Relaxed structures: TlSbPF

In TlSbPF, one Sb atom in 7 was replaced by Ge, As or Pb. All runs used one cell of 28 atoms, in which the atoms and the lattice relaxed.

TlSbPF (R3m), relaxed in PBE (VASP):
{"group": "R3m", "cell": {"a": 3.834, "c": 24.352}, "sites": [["F", "3a", 0, 0, 0.2389], ["P", "3a", 0, 0, 0.7326], ["Sb", "3a", 0, 0, 0.008], ["Tl", "3a", 0, 0, 0.5205]]}

Ge substituting for Sb in TlSbPF (R3m), 1 in 7, spin-polarized, relaxed in PBE (VASP):
{"group": "R3", "cell": {"a": 10.189, "c": 22.993}, "sites": [["F", "3a", 0, 0, 0.24], ["F", "9b", 0.0469, 0.2442, 0.9081], ["F", "9b", 0.1442, 0.7175, 0.2417], ["Ge", "3a", 0, 0, 0.0135], ["P", "3a", 0, 0, 0.7341], ["P", "9b", 0.0493, 0.2385, 0.3995], ["P", "9b", 0.1475, 0.7126, 0.732], ["Sb", "9b", 0.0492, 0.2393, 0.6731], ["Sb", "9b", 0.1429, 0.7169, 0.0057], ["Tl", "3a", 0, 0, 0.5198], ["Tl", "9b", 0.0487, 0.2376, 0.1831], ["Tl", "9b", 0.1431, 0.712, 0.521]]}

As substituting for Sb in TlSbPF (R3m), 1 in 7, relaxed in PBE (VASP):
{"group": "R3", "cell": {"a": 10.034, "c": 24.709}, "sites": [["As", "3a", 0, 0, 0.0142], ["F", "3a", 0, 0, 0.2399], ["F", "9b", 0.0448, 0.2365, 0.9003], ["F", "9b", 0.1446, 0.7124, 0.2434], ["P", "3a", 0, 0, 0.7305], ["P", "9b", 0.0527, 0.2404, 0.3991], ["P", "9b", 0.1531, 0.7117, 0.732], ["Sb", "9b", 0.0502, 0.2426, 0.674], ["Sb", "9b", 0.1444, 0.7199, 0.0084], ["Tl", "3a", 0, 0, 0.5236], ["Tl", "9b", 0.0542, 0.2402, 0.1876], ["Tl", "9b", 0.138, 0.7136, 0.5189]]}

Pb substituting for Sb in TlSbPF (R3m), 1 in 7, relaxed in PBE (VASP):
{"group": "R3", "cell": {"a": 10.379, "c": 22.252}, "sites": [["F", "3a", 0, 0, 0.7632], ["F", "9b", 0.0493, 0.8083, 0.4257], ["F", "9b", 0.1557, 0.432, 0.7549], ["P", "3a", 0, 0, 0.2662], ["P", "9b", 0.0492, 0.8, 0.9316], ["P", "9b", 0.1385, 0.4316, 0.266], ["Pb", "3a", 0, 0, 0.0036], ["Sb", "9b", 0.0411, 0.8042, 0.6599], ["Sb", "9b", 0.1439, 0.4276, 0.9925], ["Tl", "3a", 0, 0, 0.4797], ["Tl", "9b", 0.0522, 0.8101, 0.15], ["Tl", "9b", 0.1373, 0.4291, 0.4817]]}
